Computed properties of Ta3VC2 (P3m1)

The starting structure is that of Ta2C (P-3m1), with 1/4 of the Ta replaced by V in one ordered arrangement.

The geometry is from r2SCAN (our DFT code, 500 eV cutoff) under symmetry constraints. Values from PBEsol (our DFT code) follow a separate relaxation.

Computing times, on virtual CPUs of a shared Intel Xeon (Granite Rapids) server
Method | k-points | One run
r2SCAN (our DFT code) | 14×14×4 | 1.8 min on 1 CPU
r2SCAN (VASP) | 14×14×4 | not given
PBEsol (our DFT code) | 14×14×4 | 59 s on 1 CPU
MS2 (VASP) | 14×14×4 | not given
One run is the wall time to compute the 6-atom cell from scratch, at fixed geometry with those k-points, plus any analysis of its bands, orbitals and charges, which differs between methods.

The formation energy's elemental references include diamond-cubic C. The plasma energy is the unscreened one, from the bands' slopes on the Fermi surface, which was sampled on a fine grid of its own, and not on the k-mesh. It is not the plasmon's energy, which is shifted by transitions between bands. Among metals that have been measured, Drude fits to optical data mostly come within 10% of such values for simple and noble metals. They are up to about 40% lower for transition metals and their compounds, and lower still for strongly correlated ones. The mean over directions is a root mean square. Spin-orbit coupling can matter with Ta: in tests on metals with 5d elements, it lowered the plasma energy by 5% typically and 17% at most. The product ρλ of resistivity and mean free path follows from the Fermi surface alone, which was sampled on a fine grid of its own, and not on the k-mesh. It assumes one mean free path λ for all electrons, and gives neither ρ nor λ by itself. The smaller it is, the less resistivity a thin film's or wire's surfaces add. As a guide to real films it is rough: among metals that have been measured, fits to resistivity against thickness match it for some, and are larger for most, at times tenfold. The mean over directions is a harmonic one. Spin-orbit coupling can matter with Ta: in tests on W and Pt, it raised ρλ by 10 to 25%.

data_Ta3VC2
_symmetry_space_group_name_H-M 'P3m1'
_symmetry_Int_Tables_number 156
_cell_length_a 3.067
_cell_length_b 3.067
_cell_length_c 9.655
_cell_angle_alpha 90
_cell_angle_beta 90
_cell_angle_gamma 120
loop_
_atom_site_label
_atom_site_fract_x
_atom_site_fract_y
_atom_site_fract_z
C1 0 0 0.995
C2 0 0 0.5118
V1 0.3333 0.6667 0.6231
Ta1 0.3333 0.6667 0.1263
Ta2 0.6667 0.3333 0.3798
Ta3 0.6667 0.3333 0.864

Property | r2SCAN | PBEsol
Formation energy (eV/atom) | −0.660 | −0.595
Volume per atom (Å³) | 13.11 | 12.91
Drude plasma energy (mean over directions), in eV | n/a | 2.65
Resistivity times mean free path, ρλ (mean over directions), in 10⁻¹⁶ Ω m² | n/a | 30.0

It has no band gap in r2SCAN, and the states at the Fermi level are mainly Ta d and V d.

At 0 K, PBEsol finds no imaginary vibration in a supercell of 108 atoms.